Relaxed structures: LaPtGa2

Biaxial strain was applied to LaPtGa2 in the (010) plane. Positive strain is tensile. Indices refer to the conventional cell of the ordered crystal (Cmmm). The atoms and the rest of the lattice relaxed, so that the only stress is the imposed one.

LaPtGa2 (Cmmm), relaxed in PBEsol (VASP):
{"group": "Cmmm", "cell": {"a": 4.275, "b": 18.226, "c": 4.266}, "sites": [["Ga", "2b", 0, 0.5, 0], ["Ga", "2d", 0, 0, 0.5], ["Ga", "4j", 0, 0.2857, 0.5], ["La", "4i", 0, 0.1423, 0], ["Pt", "4j", 0, 0.4213, 0.5]]}

LaPtGa2 (Cmmm), relaxed in rMS-RPBEl (VASP):
{"group": "Cmmm", "cell": {"a": 4.317, "b": 18.275, "c": 4.314}, "sites": [["Ga", "2b", 0, 0.5, 0], ["Ga", "2d", 0, 0, 0.5], ["Ga", "4j", 0, 0.2863, 0.5], ["La", "4i", 0, 0.142, 0], ["Pt", "4j", 0, 0.422, 0.5]]}

LaPtGa2 (Cmmm), -1.5% biaxial strain in the (010) plane, relaxed in r2SCAN (VASP):
{"group": "Cmmm", "cell": {"a": 4.235, "b": 18.509, "c": 4.253}, "sites": [["Ga", "2b", 0, 0.5, 0], ["Ga", "2d", 0, 0, 0.5], ["Ga", "4j", 0, 0.2857, 0.5], ["La", "4i", 0, 0.143, 0], ["Pt", "4j", 0, 0.4208, 0.5]]}

LaPtGa2 (Cmmm), -1.5% biaxial strain in the (010) plane, relaxed in PBEsol (VASP):
{"group": "Cmmm", "cell": {"a": 4.211, "b": 18.399, "c": 4.202}, "sites": [["Ga", "2b", 0, 0.5, 0], ["Ga", "2d", 0, 0, 0.5], ["Ga", "4j", 0, 0.2856, 0.5], ["La", "4i", 0, 0.1428, 0], ["Pt", "4j", 0, 0.4204, 0.5]]}

LaPtGa2 (Cmmm), -1.5% biaxial strain in the (010) plane, relaxed in rMS-RPBEl (VASP):
{"group": "Cmmm", "cell": {"a": 4.252, "b": 18.433, "c": 4.248}, "sites": [["Ga", "2b", 0, 0.5, 0], ["Ga", "2d", 0, 0, 0.5], ["Ga", "4j", 0, 0.2864, 0.5], ["La", "4i", 0, 0.1425, 0], ["Pt", "4j", 0, 0.4214, 0.5]]}

LaPtGa2 (Cmmm), -3% biaxial strain in the (010) plane, relaxed in r2SCAN (VASP):
{"group": "Cmmm", "cell": {"a": 4.171, "b": 18.694, "c": 4.188}, "sites": [["Ga", "2b", 0, 0.5, 0], ["Ga", "2d", 0, 0, 0.5], ["Ga", "4j", 0, 0.2855, 0.5], ["La", "4i", 0, 0.1435, 0], ["Pt", "4j", 0, 0.4198, 0.5]]}

LaPtGa2 (Cmmm), -3% biaxial strain in the (010) plane, relaxed in PBEsol (VASP):
{"group": "Cmmm", "cell": {"a": 4.147, "b": 18.603, "c": 4.138}, "sites": [["Ga", "2b", 0, 0.5, 0], ["Ga", "2d", 0, 0, 0.5], ["Ga", "4j", 0, 0.2854, 0.5], ["La", "4i", 0, 0.1433, 0], ["Pt", "4j", 0, 0.4193, 0.5]]}

LaPtGa2 (Cmmm), -3% biaxial strain in the (010) plane, relaxed in rMS-RPBEl (VASP):
{"group": "Cmmm", "cell": {"a": 4.188, "b": 18.622, "c": 4.183}, "sites": [["Ga", "2b", 0, 0.5, 0], ["Ga", "2d", 0, 0, 0.5], ["Ga", "4j", 0, 0.2865, 0.5], ["La", "4i", 0, 0.1429, 0], ["Pt", "4j", 0, 0.4205, 0.5]]}

LaPtGa2 (Cmmm), -4.5% biaxial strain in the (010) plane, relaxed in r2SCAN (VASP):
{"group": "Cmmm", "cell": {"a": 4.106, "b": 18.934, "c": 4.123}, "sites": [["Ga", "2b", 0, 0.5, 0], ["Ga", "2d", 0, 0, 0.5], ["Ga", "4j", 0, 0.2851, 0.5], ["La", "4i", 0, 0.1441, 0], ["Pt", "4j", 0, 0.4184, 0.5]]}

LaPtGa2 (Cmmm), -4.5% biaxial strain in the (010) plane, relaxed in PBEsol (VASP):
{"group": "Cmmm", "cell": {"a": 4.083, "b": 18.879, "c": 4.074}, "sites": [["Ga", "2b", 0, 0.5, 0], ["Ga", "2d", 0, 0, 0.5], ["Ga", "4j", 0, 0.285, 0.5], ["La", "4i", 0, 0.1439, 0], ["Pt", "4j", 0, 0.4177, 0.5]]}

LaPtGa2 (Cmmm), -4.5% biaxial strain in the (010) plane, relaxed in rMS-RPBEl (VASP):
{"group": "Cmmm", "cell": {"a": 4.123, "b": 18.893, "c": 4.119}, "sites": [["Ga", "2b", 0, 0.5, 0], ["Ga", "2d", 0, 0, 0.5], ["Ga", "4j", 0, 0.2852, 0.5], ["La", "4i", 0, 0.1433, 0], ["Pt", "4j", 0, 0.4187, 0.5]]}

LaPtGa2 (Cmmm), -4.5% biaxial strain in the (010) plane, other dimensions held, relaxed in r2SCAN (VASP):
{"group": "Cmmm", "cell": {"a": 4.106, "b": 18.352, "c": 4.123}, "sites": [["Ga", "2b", 0, 0.5, 0], ["Ga", "2d", 0, 0, 0.5], ["Ga", "4j", 0, 0.2848, 0.5], ["La", "4i", 0, 0.1444, 0], ["Pt", "4j", 0, 0.4192, 0.5]]}

LaPtGa2 (Cmmm), -4.5% biaxial strain in the (010) plane, other dimensions held, relaxed in PBEsol (VASP):
{"group": "Cmmm", "cell": {"a": 4.083, "b": 18.226, "c": 4.074}, "sites": [["Ga", "2b", 0, 0.5, 0], ["Ga", "2d", 0, 0, 0.5], ["Ga", "4j", 0, 0.2846, 0.5], ["La", "4i", 0, 0.1444, 0], ["Pt", "4j", 0, 0.4187, 0.5]]}

LaPtGa2 (Cmmm), -4.5% biaxial strain in the (010) plane, other dimensions held, relaxed in rMS-RPBEl (VASP):
{"group": "Cmmm", "cell": {"a": 4.123, "b": 18.277, "c": 4.119}, "sites": [["Ga", "2b", 0, 0.5, 0], ["Ga", "2d", 0, 0, 0.5], ["Ga", "4j", 0, 0.2846, 0.5], ["La", "4i", 0, 0.1438, 0], ["Pt", "4j", 0, 0.4194, 0.5]]}
